Relaxed structures: WNi4

A uniaxial stress strained WNi4 along [110]. Positive strain is tensile. The atoms and the rest of the lattice relaxed, so that the only stress is the imposed one.

WNi4 (I4/m), -1.2% uniaxial strain along [110], relaxed in r2SCAN (VASP):
{"group": "C2/m", "cell": {"a": 7.948, "b": 3.541, "c": 5.638, "beta": 134.38}, "sites": [["Ni", "4i", 0.0992, 0.5, 0.7976], ["Ni", "4i", 0.1989, 0, 0.5999], ["W", "2a", 0, 0, 0]]}

WNi4 (I4/m), -1.2% uniaxial strain along [110], relaxed in PBEsol (VASP):
{"group": "C2/m", "cell": {"a": 7.918, "b": 3.533, "c": 5.618, "beta": 134.38}, "sites": [["Ni", "4i", 0.0993, 0.5, 0.7979], ["Ni", "4i", 0.199, 0, 0.5998], ["W", "2a", 0, 0, 0]]}

WNi4 (I4/m), +1.2% uniaxial strain along [110], relaxed in r2SCAN (VASP):
{"group": "C2/m", "cell": {"a": 8.033, "b": 3.494, "c": 5.702, "beta": 134.45}, "sites": [["Ni", "4i", 0.0995, 0.5, 0.7981], ["Ni", "4i", 0.1989, 0, 0.5995], ["W", "2a", 0, 0, 0]]}

WNi4 (I4/m), +1.2% uniaxial strain along [110], relaxed in PBEsol (VASP):
{"group": "C2/m", "cell": {"a": 8.003, "b": 3.487, "c": 5.681, "beta": 134.45}, "sites": [["Ni", "4i", 0.0997, 0.5, 0.7983], ["Ni", "4i", 0.199, 0, 0.5993], ["W", "2a", 0, 0, 0]]}

WNi4 (I4/m), +2.4% uniaxial strain along [110], relaxed in r2SCAN (VASP):
{"group": "C2/m", "cell": {"a": 8.025, "b": 3.471, "c": 5.722, "beta": 133.97}, "sites": [["Ni", "4i", 0.0997, 0.5, 0.7982], ["Ni", "4i", 0.1991, 0, 0.5996], ["W", "2a", 0, 0, 0]]}

WNi4 (I4/m), +2.4% uniaxial strain along [110], relaxed in PBEsol (VASP):
{"group": "C2/m", "cell": {"a": 7.994, "b": 3.464, "c": 5.701, "beta": 133.97}, "sites": [["Ni", "4i", 0.0999, 0.5, 0.7984], ["Ni", "4i", 0.1991, 0, 0.5993], ["W", "2a", 0, 0, 0]]}

WNi4 (I4/m), +2.4% uniaxial strain along [110], other dimensions held, relaxed in r2SCAN (VASP):
{"group": "C2/m", "cell": {"a": 8.044, "b": 3.518, "c": 5.757, "beta": 134.32}, "sites": [["Ni", "4i", 0.0998, 0.5, 0.7992], ["Ni", "4i", 0.1992, 0, 0.5996], ["W", "2a", 0, 0, 0]]}

WNi4 (I4/m), +2.4% uniaxial strain along [110], other dimensions held, relaxed in PBEsol (VASP):
{"group": "C2/m", "cell": {"a": 8.015, "b": 3.51, "c": 5.736, "beta": 134.32}, "sites": [["Ni", "4i", 0.1, 0.5, 0.7994], ["Ni", "4i", 0.1992, 0, 0.5993], ["W", "2a", 0, 0, 0]]}
